Orthorhombic Ni3Sb2O7 from first principles

The starting structure is that of Ca3Bi2O7 (Cmc21), with Ca replaced by Ni, and Bi replaced by Sb.

Method
VASP relaxed the atoms and the lattice in PBE+U, with PBE PAW potentials (O, Ni_pv, Sb), a 520 eV cutoff, Gaussian smearing of 0.05 eV, U = 6.2 eV on Ni d and 5×5×4 k-points along the computed cell's own vectors. r2SCAN was run once at that geometry, with no U, from the same starting spins. The spins are collinear and spin–orbit coupling is left out, so no moment has an orbital part. An atom's moment is the part within a sphere round it, so the atoms' moments needn't add up to the cell's. In a test, such moments on V to Ni lay typically 0.2 to 0.4 μB from measured ordered moments. In a test, a search of spin orders like the one below ended with antiparallel spins for three in four known antiferromagnets, and with parallel ones for seven in eight ferromagnets.

Computing times, on virtual CPUs of a shared Intel Xeon server
Method | k-points | Work | Runs | Total CPU time
PBE+U (VASP) | 5×5×4 | 1 cell of 24 atoms, relaxed | 24 | 38 h
r2SCAN (VASP) | 5×5×4 | 1 cell of 24 atoms, fixed geometry | 1 | 3.3 h
A total includes any relaxation, mostly from another method's geometry, and further runs for band edges, spin states, other properties or references, whose cells and meshes can differ.

A machine-learned potential finds that the relaxed structure, once disturbed, distorts and gains about 72 meV per atom or more. In a metal, r2SCAN tends to overstate moments. The PBE+U formation energy is against the pure elements, each relaxed by the same method but with no U on Ni. It includes the fitted corrections of Wang et al. (2021) that the Materials Project uses: −0.687 eV for each O and −2.541 eV for each Ni. In a test on known compounds, such values lay typically 0.05 eV per atom from measured enthalpies, and over 0.18 in one case of ten. It doesn't show whether the crystal is stable against other compounds.

Structure
The crystal is orthorhombic (Cmc21). Its 24-atom cell in POSCAR format:
Ni3Sb2O7
1.0
9.3962 -2.6929 0
9.3962 2.6929 0
0 0 5.586
O Ni Sb
14 6 4
Direct
0.3171 0.0978 0.6812
0.6829 0.9022 0.1812
0.0978 0.3171 0.1812
0.9022 0.6829 0.6812
0.5955 0.7106 0.0379
0.4045 0.2894 0.5379
0.7106 0.5955 0.5379
0.2894 0.4045 0.0379
0.9887 0.1745 0.9051
0.0113 0.8255 0.4051
0.3961 0.6039 0.8973
0.6039 0.3961 0.3973
0.8255 0.0113 0.9051
0.1745 0.9887 0.4051
0.7337 0.2663 0.7392
0.2663 0.7337 0.2392
0.9572 0.4435 0.8166
0.0428 0.5565 0.3166
0.5565 0.0428 0.8166
0.4435 0.9572 0.3166
0.144 0.6385 0.7509
0.856 0.3615 0.2509
0.6385 0.144 0.2509
0.3615 0.856 0.7509

Spin moments in μB, in the same order of atoms:
PBE+U: −0.04 0.04 0.04 −0.04 0.00 0.00 0.00 0.00 0.00 0.00 0.03 −0.03 0.00 0.00 1.77 −1.77 −1.78 1.78 −1.78 1.78 0.01 −0.01 −0.01 0.01
r2SCAN: −0.07 0.07 0.07 −0.07 0.00 0.00 0.00 0.00 0.00 0.00 0.05 −0.05 0.00 0.00 1.56 −1.56 −1.65 1.65 −1.65 1.65 0.02 −0.02 −0.02 0.02

Results
Net spin moment of the 24-atom cell: PBE+U gives 0.00 μB, r2SCAN gives 0.00 μB
Formation energy: PBE+U gives −1.371 eV/atom
Volume: PBE+U gives 11.78 Å³ per atom

In PBE+U the state given has antiparallel spins that cancel, and no gap or one of under 0.1 eV. Its spins started with sizes of 3 μB on Ni. The crystal was first relaxed from a start with parallel spins, and two other patterns of signs were then tried at that geometry. The lower lay 4 meV per atom of Ni below the first state, so it was relaxed in its turn and is the one given. The first had parallel spins, with a net moment of 11.87 μB for this cell. So small a difference leaves the true order open. The relaxation kept the symmetry of the atoms and their starting spins. Any distortions of under 0.02 Å were then averaged out.